Computed properties of HfTiNi2 (R-3m)

The starting structure is a calculated one from the Alexandria database (agm001927446).

How was it computed?
We optimised the atoms and lattice with plane-wave r2SCAN in our DFT code, keeping the symmetry. We then ran the hybrid HSE06 (our DFT code) on the result. For comparison we relaxed it with PBEsol (our DFT code) and the machine-learned potential PET-OMat-S.

Computing times, on virtual CPUs of a shared AMD EPYC server
Method | k-points | One run
r2SCAN (our DFT code) | 10×10×10 | 35 s on 1 CPU
r2SCAN (VASP) | 10×10×10 | not given
PBEsol (our DFT code) | 10×10×10 | 27 s on 1 CPU
MGGAC (VASP) | 10×10×10 | not given
r2SCAN+rVV10 (our DFT code) | 10×10×10 | 82 s on 1 CPU
HSE06 (our DFT code) | 10×10×10 | 43 s on 8 CPUs
HSEsol (our DFT code) | 10×10×10 | 38 s on 8 CPUs
PET-OMat-S | n/a | under 1 s on 1 CPU
One run is the wall time to compute the 4-atom cell from scratch, at fixed geometry with those k-points, plus any analysis of its bands, orbitals and charges, which differs between methods.

The properties listed below are for a state with no moment on Ni. The Fermi velocity is from interpolated bands, which at times puts it 10 to 20% too low. HSE06 tends to make a metal's bands too wide and its moments too large, so a GGA is often nearer to measurement. The density of states is a broadened average over interpolated bands, and can be 20% or more from the value at the Fermi level itself.

What does the calculation predict?
Property | r2SCAN | HSE06 | PBEsol | PET-OMat-S
Formation energy (eV/atom) | −0.392 | n/a | −0.402 | −0.405
Volume per atom (Å³) | 15.00 | n/a | 14.73 | 15.13
Bulk modulus (GPa) | n/a | n/a | 149 | 136
Density of states at E_F (states/eV per atom) | 0.62 | 0.37 | 0.78 | n/a
Shear modulus (GPa) | n/a | n/a | 53 | 50
Debye temperature from elasticity (K) | n/a | n/a | 320 | 310
Highest phonon at Γ (cm⁻¹) | n/a | n/a | 257 | 250
Mean Fermi velocity (10⁵ m/s) | 2.5 | 3.4 | 2.2 | n/a

It has no band gap in r2SCAN. It has none in HSE06 or HSEsol either.

What is known of its stability?
At 0 K, PBEsol finds no imaginary vibration at the zone centre, though PET-OMat-S finds it unstable, with imaginary vibration in a supercell of 32 atoms (down to 28i cm⁻¹).

Where are the atoms?
The crystal is trigonal (R-3m). Its primitive cell in extended XYZ format, in Å:
4
Lattice="2.0811 1.2015 3.9985 -2.0811 1.2015 3.9985 0 -2.4031 3.9985" pbc="T T T"
Ti 0 0 5.998
Ni 0 0 2.607
Ni 0 0 9.388
Hf 0 0 0